Relaxed structures: ZrMoP

Biaxial strain was applied to ZrMoP in the (0001) plane. Positive strain is tensile. The atoms and the rest of the lattice relaxed, so that the only stress is the imposed one.

ZrMoP (P-62m), -1.6% biaxial strain in the (0001) plane, relaxed in PBEsol (Quantum ESPRESSO):
{"group": "P-62m", "cell": {"a": 6.771, "c": 3.462}, "sites": [["Mo", "3f", 0, 0.2516, 0], ["P", "1b", 0, 0, 0.5], ["P", "2c", "1/3", "2/3", 0], ["Zr", "3g", 0, 0.594, 0.5]]}

ZrMoP (P-62m), -0.8% biaxial strain in the (0001) plane, relaxed in PBEsol (Quantum ESPRESSO):
{"group": "P-62m", "cell": {"a": 6.826, "c": 3.438}, "sites": [["Mo", "3f", 0, 0.2516, 0], ["P", "1b", 0, 0, 0.5], ["P", "2c", "1/3", "2/3", 0], ["Zr", "3g", 0, 0.5949, 0.5]]}

ZrMoP (P-62m), +0.8% biaxial strain in the (0001) plane, relaxed in PBEsol (Quantum ESPRESSO):
{"group": "P-62m", "cell": {"a": 6.936, "c": 3.396}, "sites": [["Mo", "3f", 0, 0.2516, 0], ["P", "1b", 0, 0, 0.5], ["P", "2c", "1/3", "2/3", 0], ["Zr", "3g", 0, 0.5964, 0.5]]}

ZrMoP (P-62m), +1.6% biaxial strain in the (0001) plane, relaxed in PBEsol (Quantum ESPRESSO):
{"group": "P-62m", "cell": {"a": 6.991, "c": 3.376}, "sites": [["Mo", "3f", 0, 0.2515, 0], ["P", "1b", 0, 0, 0.5], ["P", "2c", "1/3", "2/3", 0], ["Zr", "3g", 0, 0.597, 0.5]]}

ZrMoP (P-62m), +1.6% biaxial strain in the (0001) plane, other dimensions held, relaxed in PBEsol (Quantum ESPRESSO):
{"group": "P-62m", "cell": {"a": 6.991, "c": 3.416}, "sites": [["Mo", "3f", 0, 0.2511, 0], ["P", "1b", 0, 0, 0.5], ["P", "2c", "1/3", "2/3", 0], ["Zr", "3g", 0, 0.5966, 0.5]]}
